Relaxed structures: Ti2Zn3Al3

In Ti2Zn3Al3, every Zn atom was replaced by Mg or Ag. Each began in the structure of Ti2Zn3Al3, and the atoms and the lattice relaxed within its symmetry.

Ti2Zn3Al3 (Pmmm), relaxed in PBEsol (GPAW):
{"group": "Pmmm", "cell": {"a": 3.898, "b": 3.923, "c": 7.705}, "sites": [["Al", "1b", 0.5, 0, 0], ["Al", "1d", 0.5, 0, 0.5], ["Al", "1g", 0, 0.5, 0.5], ["Ti", "2q", 0, 0, 0.2519], ["Zn", "1e", 0, 0.5, 0], ["Zn", "2t", 0.5, 0.5, 0.2471]]}

Ti2Mg3Al3 (Pmmm), relaxed in PBEsol (GPAW):
{"group": "Pmmm", "cell": {"a": 4.098, "b": 4.19, "c": 8.067}, "sites": [["Al", "1b", 0.5, 0, 0], ["Al", "1d", 0.5, 0, 0.5], ["Al", "1g", 0, 0.5, 0.5], ["Mg", "1e", 0, 0.5, 0], ["Mg", "2t", 0.5, 0.5, 0.2533], ["Ti", "2q", 0, 0, 0.2625]]}

Ti2Ag3Al3 (Pmmm), relaxed in PBEsol (GPAW):
{"group": "Pmmm", "cell": {"a": 4.068, "b": 4.107, "c": 7.686}, "sites": [["Ag", "1e", 0, 0.5, 0], ["Ag", "2t", 0.5, 0.5, 0.253], ["Al", "1b", 0.5, 0, 0], ["Al", "1d", 0.5, 0, 0.5], ["Al", "1g", 0, 0.5, 0.5], ["Ti", "2q", 0, 0, 0.2612]]}

Ti2Ag3Al3 (Pmmm), held on the lattice of Ti2Zn3Al3, relaxed in r2SCAN (VASP):
{"group": "Pmmm", "cell": {"a": 3.911, "b": 3.941, "c": 7.735}, "sites": [["Ag", "1e", 0, 0.5, 0], ["Ag", "2t", 0.5, 0.5, 0.2561], ["Al", "1b", 0.5, 0, 0], ["Al", "1d", 0.5, 0, 0.5], ["Al", "1g", 0, 0.5, 0.5], ["Ti", "2q", 0, 0, 0.2614]]}

Ti2Ag3Al3 (Pmmm), held on the lattice of Ti2Zn3Al3, relaxed in PBEsol (GPAW):
{"group": "Pmmm", "cell": {"a": 3.898, "b": 3.923, "c": 7.705}, "sites": [["Ag", "1e", 0, 0.5, 0], ["Ag", "2t", 0.5, 0.5, 0.2542], ["Al", "1b", 0.5, 0, 0], ["Al", "1d", 0.5, 0, 0.5], ["Al", "1g", 0, 0.5, 0.5], ["Ti", "2q", 0, 0, 0.262]]}
